Relaxed structures: HfNb2TiC4

Biaxial strain was applied to HfNb2TiC4 in the (001) plane. Positive strain is tensile. Indices refer to the conventional cell of the ordered crystal (C2/m). The atoms and the rest of the lattice relaxed, so that the only stress is the imposed one.

HfNb2TiC4 (C2/m), -1.2% biaxial strain in the (001) plane, relaxed in PBEsol (Quantum ESPRESSO):
{"group": "C2/m", "cell": {"a": 10.327, "b": 3.11, "c": 5.484, "beta": 100.02}, "sites": [["C", "4i", 0.124, 0, 0.3823], ["C", "4i", 0.1271, 0.5, 0.8681], ["Hf", "2a", 0, 0, 0], ["Nb", "4i", 0.25, 0, 0.7462], ["Ti", "2d", 0, 0.5, 0.5]]}

HfNb2TiC4 (C2/m), +1.2% biaxial strain in the (001) plane, relaxed in PBEsol (Quantum ESPRESSO):
{"group": "C2/m", "cell": {"a": 10.578, "b": 3.185, "c": 5.418, "beta": 99.98}, "sites": [["C", "4i", 0.1249, 0, 0.3817], ["C", "4i", 0.1269, 0.5, 0.8684], ["Hf", "2a", 0, 0, 0], ["Nb", "4i", 0.25, 0, 0.7473], ["Ti", "2d", 0, 0.5, 0.5]]}

HfNb2TiC4 (C2/m), +2.4% biaxial strain in the (001) plane, relaxed in PBEsol (Quantum ESPRESSO):
{"group": "C2/m", "cell": {"a": 10.703, "b": 3.223, "c": 5.387, "beta": 100.01}, "sites": [["C", "4i", 0.1253, 0, 0.3814], ["C", "4i", 0.1267, 0.5, 0.8684], ["Hf", "2a", 0, 0, 0], ["Nb", "4i", 0.25, 0, 0.7477], ["Ti", "2d", 0, 0.5, 0.5]]}

HfNb2TiC4 (C2/m), +2.4% biaxial strain in the (001) plane, other dimensions held, relaxed in PBEsol (Quantum ESPRESSO):
{"group": "C2/m", "cell": {"a": 10.703, "b": 3.223, "c": 5.454, "beta": 100.21}, "sites": [["C", "4i", 0.1254, 0, 0.3814], ["C", "4i", 0.1268, 0.5, 0.8685], ["Hf", "2a", 0, 0, 0], ["Nb", "4i", 0.2496, 0, 0.7472], ["Ti", "2d", 0, 0.5, 0.5]]}
